LiSc2CSn (P4/mmm)

LiSc2CSn was built from MgSc2CSn (P4/mmm) by replacing Mg by Ag, then replacing Ag by Li.

Method
Structure relaxed by r2SCAN in the program VASP. Also run on that structure: the hybrid HSE06 (VASP) and RPA@r2SCAN (VASP). Relaxed separately: PBEsol (GPAW).

Computing times, on virtual CPUs of a shared Intel Xeon server
Method | k-points | One run
r2SCAN (VASP) | 8×8×8 | not given
PBEsol (GPAW) | 8×8×8 | 85 s on 2 CPUs
LAK (VASP) | 8×8×8 | not given
HSE06 (VASP) | 8×8×8 | not given
RPA@r2SCAN (VASP) | n/a | not given
One run is the wall time to compute the 5-atom cell from scratch, at fixed geometry with those k-points, plus any analysis of its bands, orbitals and charges, which differs between methods. HSE06 (VASP) takes its exact exchange from every second k-point along each axis. The RPA's time for a cell covers about twenty starts of its program, on the primitive cell and several k-meshes, which count as one run.

The formation energy's elemental references include diamond-cubic C. The RPA's numerical error is about 5 meV per atom in a crystal with a clear gap and 15 in one without, or at times three times that, so it doesn't resolve smaller differences. Optical values are for the mean permittivity over polarisations, from direct transitions, broadened by 0.1 eV or more, and lack excitons, local fields and phonons. They have a k-mesh of their own (16×16×16), which can leave them a few per cent off. Free electrons have Gaussian fillings of 0.2 eV here, and an assumed damping of 0.1 eV. In tests on known metals, the reflectance of orange or red light was typically 5 points off, but up to 30 in coloured ones such as copper and gold. In tests on known crystals, the index and extinction at 193 nm were typically 0.1 off, and at times 0.6. HSE06 tends to make a metal's bands too wide and its moments too large, so a GGA is often nearer to measurement. The density of states is a broadened average over interpolated bands, and can be 20% or more from the value at the Fermi level itself.

Structure
The crystal is tetragonal (P4/mmm). Its primitive cell in POSCAR format:
LiSc2CSn
1.0
4.5141 0 0
0 4.5141 0
0 0 4.2952
C Li Sc Sn
1 1 2 1
Direct
0 0 0.5
0 0 0
0 0.5 0.5
0.5 0 0.5
0.5 0.5 0

Properties
Property | Method and value
Formation energy (eV/atom) | r2SCAN gives −0.591, PBEsol gives −0.508, RPA@r2SCAN gives −0.537
Volume per atom (Å³) | r2SCAN gives 17.51, PBEsol gives 17.02
Reflectance at 589 nm (%) | r2SCAN gives 40.6, PBEsol gives 42.4
Refractive index at 589 nm | r2SCAN gives 2.79, PBEsol gives 2.65
Extinction coefficient at 193 nm | r2SCAN gives 1.64, PBEsol gives 1.52
Density of states at E_F (states/eV per atom) | r2SCAN gives 0.37, HSE06 gives 0.29, PBEsol gives 0.40

It has no band gap in r2SCAN, and the states at the Fermi level are mainly Sc d and Sn p. It has none in HSE06 either.

Stability
At 0 K, the machine-learned potential PET-OMAD-S finds no imaginary vibration in a supercell of 40 atoms.